Crystal record: Sc3HfAg4 (P4/mmm)

Sc3HfAg4 was built from Sc3HfZn4 (P4/mmm) by replacing Zn by Ag.

r2SCAN: meta-GGA DFT (our DFT code), gave the structure
HSE03+SOC: hybrid DFT (our DFT code), relaxed for itself
PBEsol: plane-wave DFT (our DFT code), relaxed for itself
MACE-MPA-0: machine-learned potential, relaxed for itself

Computing times, on virtual CPUs of a shared AMD EPYC server
Method | k-points | One run
r2SCAN (our DFT code) | 11×11×3 | 51 s on 1 CPU
r2SCAN (VASP) | 11×11×3 | not given
PBEsol (our DFT code) | 11×11×3 | 27 s on 1 CPU
r2SCAN+SOC (our DFT code) | 11×11×3 | 93 s on 2 CPUs
HSE03+SOC (our DFT code) | 9×9×3 | 3.4 min on 16 CPUs
MACE-MPA-0 | n/a | under 1 s on 1 CPU
One run is the wall time to compute the 8-atom cell from scratch, at fixed geometry with those k-points, plus any analysis of its bands, orbitals and charges, which differs between methods.

HSE03+SOC tends to make a metal's bands too wide and its moments too large, so a GGA is often nearer to measurement. HSE03 is the screened hybrid HSE with about the range that was first printed for it, which is shorter than HSE06's. The density of states is a broadened average over interpolated bands, and can be 20% or more from the value at the Fermi level itself.

Property | Method and value
Formation energy (eV/atom) | r2SCAN gives −0.174, PBEsol gives −0.208, MACE-MPA-0 gives −0.192
Volume per atom (Å³) | r2SCAN gives 19.82, HSE03+SOC gives 20.13, PBEsol gives 19.24, MACE-MPA-0 gives 20.26
Bulk modulus (GPa) | r2SCAN gives 95, PBEsol gives 99, MACE-MPA-0 gives 80
Density of states at E_F (states/eV per atom) | r2SCAN gives 0.90, HSE03+SOC gives 0.74, PBEsol gives 1.00
Shear modulus (GPa) | r2SCAN gives 29, PBEsol gives 26, MACE-MPA-0 gives 32
Highest phonon at Γ (cm⁻¹) | PBEsol gives 216, MACE-MPA-0 gives 175

It has no band gap in r2SCAN, and the states at the Fermi level are mainly Sc d and Hf d. It has none in HSE03+SOC either.

At 0 K, PBEsol finds no imaginary vibration at the zone centre, though MACE-MPA-0 finds a vibration that is very soft or unstable.

The crystal is tetragonal (P4/mmm). Its primitive cell in POSCAR format:
Sc3HfAg4
1.0
3.3875 0 0
0 3.3875 0
0 0 13.8147
Sc Ag Hf
3 4 1
Direct
0 0 0
0 0 0.2495
0 0 0.7505
0.5 0.5 0.1239
0.5 0.5 0.8761
0.5 0.5 0.3762
0.5 0.5 0.6238
0 0 0.5